Relaxed structures: InGaS2

In InGaS2, one In atom in 7 was replaced by Cd, Hg or Pb. All runs used one cell of 28 atoms, in which the atoms and the lattice relaxed.

Cd substituting for In in InGaS2 (R3m), 1 in 7, relaxed in PBE+D3(BJ):
{"group": "R3", "cell": {"a": 9.912, "c": 23.151}, "sites": [["Cd", "3a", 0, 0, 0.142], ["Ga", "3a", 0, 0, 0.0298], ["Ga", "9b", 0.0466, 0.8085, 0.6937], ["Ga", "9b", 0.1435, 0.4286, 0.0275], ["In", "9b", 0.0467, 0.8066, 0.8071], ["In", "9b", 0.1432, 0.4266, 0.141], ["S", "3a", 0, 0, 0.3171], ["S", "3a", 0, 0, 0.5277], ["S", "9b", 0.0479, 0.8093, 0.9838], ["S", "9b", 0.0479, 0.806, 0.1954], ["S", "9b", 0.142, 0.4285, 0.3173], ["S", "9b", 0.1421, 0.43, 0.5274]]}

Hg substituting for In in InGaS2 (R3m), 1 in 7, relaxed in PBE+D3(BJ):
{"group": "R3", "cell": {"a": 9.902, "c": 23.135}, "sites": [["Ga", "3a", 0, 0, 0.0244], ["Ga", "9b", 0.0473, 0.8085, 0.6945], ["Ga", "9b", 0.1435, 0.4282, 0.0283], ["Hg", "3a", 0, 0, 0.1326], ["In", "9b", 0.0481, 0.8052, 0.8081], ["In", "9b", 0.1439, 0.4246, 0.1421], ["S", "3a", 0, 0, 0.318], ["S", "3a", 0, 0, 0.5282], ["S", "9b", 0.0468, 0.8102, 0.1962], ["S", "9b", 0.0483, 0.8079, 0.9827], ["S", "9b", 0.1421, 0.4282, 0.3181], ["S", "9b", 0.1426, 0.4296, 0.5276]]}

Pb substituting for In in InGaS2 (R3m), 1 in 7, relaxed in PBE+D3(BJ):
{"group": "R3", "cell": {"a": 9.918, "c": 23.734}, "sites": [["Ga", "3a", 0, 0, 0.9816], ["Ga", "9b", 0.0489, 0.2393, 0.6379], ["Ga", "9b", 0.1399, 0.7117, 0.9712], ["In", "9b", 0.0492, 0.2391, 0.5268], ["In", "9b", 0.1392, 0.7111, 0.8602], ["Pb", "3a", 0, 0, 0.8589], ["S", "3a", 0, 0, 0.4742], ["S", "3a", 0, 0, 0.6795], ["S", "9b", 0.0441, 0.2367, 0.1408], ["S", "9b", 0.0444, 0.2366, 0.3464], ["S", "9b", 0.1336, 0.7166, 0.6846], ["S", "9b", 0.1339, 0.7168, 0.4687]]}
